Crystal record: Pb4CdSnSe6 (P-3m1)

This crystal was built from Pb4CdSnTe6 (P-3m1; itself made from PbTe by substitution) by replacing Te by Se.

Method
Our DFT code relaxed the cell in HSE06, with our DFT code's soft PAW datasets, plane waves to 420 eV, Gaussian smearing of 0.02 eV. That geometry also served for LAK (VASP). A copy was also relaxed with r2SCAN (our DFT code) and the machine-learned potential PET-MAD-S 1.6.

Computing times, on virtual CPUs of a shared AMD EPYC server
Method | k-points | One run
HSE06 (our DFT code) | 7×7×1 | 46 s on 4 CPUs
HSE06 (VASP) | 4×4×1 | not given
r2SCAN (our DFT code) | 7×7×1 | 40 s on 1 CPU
LAK (VASP) | 7×7×1 | not given
B1WC (VASP) | 4×4×1 | not given
PET-MAD-S 1.6 | n/a | under 1 s on 1 CPU
One run is the wall time to compute the 12-atom cell from scratch, at fixed geometry with those k-points, plus any analysis of its bands, orbitals and charges, which differs between methods. Semilocal runs correct the energies, forces and stresses of HSE06 (VASP) for a coarse k-mesh, and a single run's time leaves them out.

Spin-orbit coupling is left out of the properties listed below, though the crystal holds Pb.

Structure
Trigonal, P-3m1 (No. 164), with a = 4.289 Å, c = 20.996 Å
Cd 1a (0, 0, 0)
Sn 1b (0, 0, 1/2)
Se 2d (1/3, 2/3, 0.4185), 2c (0, 0, 0.2454), 2d (2/3, 1/3, 0.0717)
Pb 2d (2/3, 1/3, 0.3315), 2d (1/3, 2/3, 0.1592)

Cd has 6 Se at 2.90 Å; Sn has 6 Se at 3.01 Å; Pb has 6 Se at 3.07 to 3.08 Å.

Properties
Property | Method and value
Band gap (eV) | HSE06 gives 0.63, r2SCAN gives 0.52, LAK gives 0.81
Formation energy (eV/atom) | HSE06 gives −0.566, r2SCAN gives −0.625, PET-MAD-S 1.6 gives −0.631
Volume per atom (Å³) | HSE06 gives 27.88, r2SCAN gives 27.94, PET-MAD-S 1.6 gives 28.04
Bulk modulus (GPa) | PET-MAD-S 1.6 gives 50
Harmonic-mean hole mass (m_e) | r2SCAN gives 0.19
Shear modulus (GPa) | PET-MAD-S 1.6 gives 21

In HSE06 the gap is direct. PBEsol in our DFT code disagrees on the band gap, giving 0.09 eV. LDA in the program GPAW disagrees on the band gap, giving 0.14 eV.

Stability
At 0 K, PBEsol in our DFT code finds no imaginary vibration at the zone centre.